Relaxed structures: IrS2

The amount of Sb in IrS2 was varied, by putting it in place of one Ir atom in cells of 24 and 12 atoms. In each cell the atoms and the lattice relaxed.

Sb substituting for Ir in IrS2 (Pa-3), 12.5% Sb, relaxed in PBEsol (VASP):
{"group": "R3", "cell": {"a": 8.221, "c": 19.78}, "sites": [["Ir", "3a", 0, 0, 0.5002], ["Ir", "9b", 0.0002, 0.5024, 0.9996], ["Ir", "9b", 0.0043, 0.502, 0.5006], ["S", "3a", 0, 0, 0.1638], ["S", "3a", 0, 0, 0.3121], ["S", "3a", 0, 0, 0.6833], ["S", "3a", 0, 0, 0.8206], ["S", "9b", 0.0046, 0.7342, 0.9345], ["S", "9b", 0.0071, 0.7541, 0.439], ["S", "9b", 0.0615, 0.3851, 0.7327], ["S", "9b", 0.0849, 0.4136, 0.2282], ["Sb", "3a", 0, 0, 0.0075]]}

Sb substituting for Ir in IrS2 (Pa-3), 25% Sb, relaxed in PBEsol (VASP):
{"group": "R3", "cell": {"a": 8.456, "c": 9.884}, "sites": [["Ir", "9b", 0.0032, 0.5032, 0.4968], ["S", "3a", 0, 0, 0.1731], ["S", "3a", 0, 0, 0.8629], ["S", "9b", 0.0061, 0.7308, 0.6272], ["S", "9b", 0.0515, 0.3846, 0.0288], ["Sb", "3a", 0, 0, 0.4759]]}
